Relaxed structures: Y8CoAg2

In Y8CoAg2, a fraction x of the Ag atoms was replaced by Au. Every composition used one cell of 11 atoms with 2 of these sites, and the atoms and the lattice relaxed.

Y8CoAg2 (C2/m), relaxed in WC (GPAW):
{"group": "C2/m", "cell": {"a": 17.11, "b": 5.148, "c": 6.689, "beta": 107.37}, "sites": [["Ag", "4i", 0.1844, 0.5, 0.7188], ["Co", "2a", 0, 0, 0], ["Y", "4i", 0.0269, 0.5, 0.7915], ["Y", "4i", 0.089, 0, 0.4286], ["Y", "4i", 0.1569, 0, 0.9678], ["Y", "4i", 0.2009, 0.5, 0.3079]]}

Y8CoAg2 (C2/m), relaxed in MS-B86bl (VASP):
{"group": "C2/m", "cell": {"a": 17.537, "b": 5.244, "c": 6.808, "beta": 107.63}, "sites": [["Ag", "4i", 0.1839, 0.5, 0.7191], ["Co", "2a", 0, 0, 0], ["Y", "4i", 0.0285, 0.5, 0.7946], ["Y", "4i", 0.0891, 0, 0.4281], ["Y", "4i", 0.1587, 0, 0.9694], ["Y", "4i", 0.201, 0.5, 0.3111]]}

Y8CoAgAu (Cm), relaxed in PBEsol (VASP):
{"group": "Cm", "cell": {"a": 17.084, "b": 5.1, "c": 6.679, "beta": 106.61}, "sites": [["Ag", "2a", 0.3157, 0, 0.2834], ["Au", "2a", 0.1875, 0.5, 0.725], ["Co", "2a", 0.0007, 0, 0.999], ["Y", "2a", 0.028, 0.5, 0.7828], ["Y", "2a", 0.088, 0, 0.4317], ["Y", "2a", 0.1574, 0, 0.9682], ["Y", "2a", 0.2002, 0.5, 0.3115], ["Y", "2a", 0.2963, 0, 0.6932], ["Y", "2a", 0.3431, 0.5, 0.0344], ["Y", "2a", 0.4101, 0.5, 0.57], ["Y", "2a", 0.473, 0, 0.2007]]}

Y8CoAgAu (Cm), relaxed in WC (GPAW):
{"group": "Cm", "cell": {"a": 17.11, "b": 5.101, "c": 6.684, "beta": 106.52}, "sites": [["Ag", "2a", 0.3154, 0, 0.2826], ["Au", "2a", 0.1875, 0.5, 0.7252], ["Co", "2a", 0.0007, 0, 0.9991], ["Y", "2a", 0.028, 0.5, 0.7839], ["Y", "2a", 0.0881, 0, 0.4317], ["Y", "2a", 0.1574, 0, 0.9681], ["Y", "2a", 0.2003, 0.5, 0.3115], ["Y", "2a", 0.2964, 0, 0.6923], ["Y", "2a", 0.3431, 0.5, 0.0341], ["Y", "2a", 0.4103, 0.5, 0.5698], ["Y", "2a", 0.4728, 0, 0.2017]]}

Y8CoAgAu (Cm), relaxed in MS-B86bl (VASP):
{"group": "Cm", "cell": {"a": 17.53, "b": 5.192, "c": 6.794, "beta": 106.97}, "sites": [["Ag", "2a", 0.3162, 0, 0.283], ["Au", "2a", 0.1869, 0.5, 0.7247], ["Co", "2a", 0.0008, 0, 0.9993], ["Y", "2a", 0.0305, 0.5, 0.7867], ["Y", "2a", 0.0882, 0, 0.4315], ["Y", "2a", 0.1596, 0, 0.9698], ["Y", "2a", 0.2, 0.5, 0.3152], ["Y", "2a", 0.2961, 0, 0.6894], ["Y", "2a", 0.3406, 0.5, 0.0322], ["Y", "2a", 0.41, 0.5, 0.571], ["Y", "2a", 0.4711, 0, 0.1972]]}

Y8CoAu2 (C2/m), relaxed in PBEsol (VASP):
{"group": "C2/m", "cell": {"a": 17.074, "b": 5.052, "c": 6.674, "beta": 105.71}, "sites": [["Au", "4i", 0.1875, 0.5, 0.7232], ["Co", "2a", 0, 0, 0], ["Y", "4i", 0.0283, 0.5, 0.7905], ["Y", "4i", 0.089, 0, 0.4342], ["Y", "4i", 0.1576, 0, 0.9672], ["Y", "4i", 0.2031, 0.5, 0.311]]}
